CoHfF6 (R-3)

The starting structure is a calculated one from the Alexandria database (agm002270706).

Method
Quantum ESPRESSO relaxed the cell in PBEsol, with GBRV 1.5 ultrasoft PBEsol pseudopotentials, cutoffs of 45 Ry for the orbitals and 360 Ry for the density, and Gaussian smearing of 0.1 eV. A copy was also relaxed with the machine-learned potential PET-OMat-S.

Computing times, on virtual CPUs of a shared AMD EPYC server
Method | k-points | One run
PBEsol (Quantum ESPRESSO) | 9×9×9 | 4 min on 16 CPUs
r2SCAN (VASP) | 9×9×9 | not given
OFR2 (VASP) | 9×9×9 | not given
HSE06 (VASP) | 5×5×5 | not given
PET-OMat-S | n/a | 1.3 s on 1 CPU
PBEsol+DMFT (w2dynamics) | 8×8×8 | not given
One run is the wall time to compute the 8-atom cell from scratch, at fixed geometry with those k-points, plus any analysis of its bands, orbitals and charges, which differs between methods. DMFT's k-points and times are for primitive cells, which can have fewer atoms, and one run covers its bands and all the iterations of its loop.

PBEsol often misses the gap of magnetic compounds like this one. The density of states is a broadened average over interpolated bands, and can be 20% or more from the value at the Fermi level itself. The spins were started parallel, and another order may lie lower.

Structure
Trigonal, R-3 (No. 148, hexagonal axes), with a = 5.641 Å, c = 13.850 Å
F 18f (0.1851, 0.3344, 0.0836)
Co 3a (0, 0, 0)
Hf 3b (0, 0, 1/2)

Stability
At 0 K, PET-OMat-S finds no imaginary vibration in a supercell of 64 atoms.

Properties
Property | PBEsol | PET-OMat-S
Formation energy (eV/atom) | −2.982 | n/a
Spin moment per atom (μB) | 0.38 | n/a
Volume per atom (Å³) | 15.90 | 16.51
Bulk modulus (GPa) | n/a | 34
Density of states at E_F (states/eV per atom) | 0.95 | n/a

It has no band gap in PBEsol, and the states at the Fermi level are mainly Co d. Dynamical mean-field theory (PBEsol+DMFT in w2dynamics; U = 8.1 eV and J = 0.88 eV on Co d; a static U of 12 eV on F p) describes the paramagnet at 600 K. Such results depend on U and J, and a gap is typically 0.6 eV off. The paramagnet is an insulator, whose states are 96% Co d just below the gap and 14% just above. It has a gap of about 5.4 eV and unscreened d moments of up to 2.9 μB.